Relaxed structures: Cu2MnSiSe4

In Cu2MnSiSe4, every Mn atom was replaced by Cr, Fe, Co or Ni. Each began in the structure of Cu2MnSiSe4, and the atoms and the lattice relaxed within its symmetry.

Cu2MnSiSe4 (Pmn21), spin-polarized, relaxed in PBEsol (VASP):
{"group": "Pmn2_1", "cell": {"a": 7.832, "b": 6.683, "c": 6.444}, "sites": [["Cu", "4b", 0.2481, 0.1765, 0.4986], ["Mn", "2a", 0, 0.3458, 0.9885], ["Se", "2a", 0, 0.3459, 0.3755], ["Se", "2a", 0, 0.6894, 0.8467], ["Se", "4b", 0.2383, 0.8395, 0.3668], ["Si", "2a", 0, 0.6727, 0.4881]]}
